Relaxed structures: LiAlO2

Biaxial strain was applied to LiAlO2 in the (0001) plane. Positive strain is tensile. Indices refer to the conventional cell of the ordered crystal (R-3m). On the cubic axes of the simpler crystal in which Li and Al aren't told apart, (0001) is of the type {111}. The atoms and the rest of the lattice relaxed, so that the only stress is the imposed one.

LiAlO2 (R-3m), -1% biaxial strain in the (0001) plane, relaxed in PBEsol (VASP):
{"group": "R-3m", "cell": {"a": 2.775, "c": 14.223}, "sites": [["Al", "3b", 0, 0, 0.5], ["Li", "3a", 0, 0, 0], ["O", "6c", 0, 0, 0.239]]}

LiAlO2 (R-3m), -0.5% biaxial strain in the (0001) plane, relaxed in PBEsol (VASP):
{"group": "R-3m", "cell": {"a": 2.789, "c": 14.205}, "sites": [["Al", "3b", 0, 0, 0.5], ["Li", "3a", 0, 0, 0], ["O", "6c", 0, 0, 0.2389]]}

LiAlO2 (R-3m), +0.5% biaxial strain in the (0001) plane, relaxed in PBEsol (VASP):
{"group": "R-3m", "cell": {"a": 2.817, "c": 14.17}, "sites": [["Al", "3b", 0, 0, 0.5], ["Li", "3a", 0, 0, 0], ["O", "6c", 0, 0, 0.2387]]}

LiAlO2 (R-3m), +1% biaxial strain in the (0001) plane, relaxed in PBEsol (VASP):
{"group": "R-3m", "cell": {"a": 2.831, "c": 14.153}, "sites": [["Al", "3b", 0, 0, 0.5], ["Li", "3a", 0, 0, 0], ["O", "6c", 0, 0, 0.2385]]}

LiAlO2 (R-3m), +1% biaxial strain in the (0001) plane, other dimensions held, relaxed in PBEsol (VASP):
{"group": "R-3m", "cell": {"a": 2.831, "c": 14.188}, "sites": [["Al", "3b", 0, 0, 0.5], ["Li", "3a", 0, 0, 0], ["O", "6c", 0, 0, 0.2384]]}
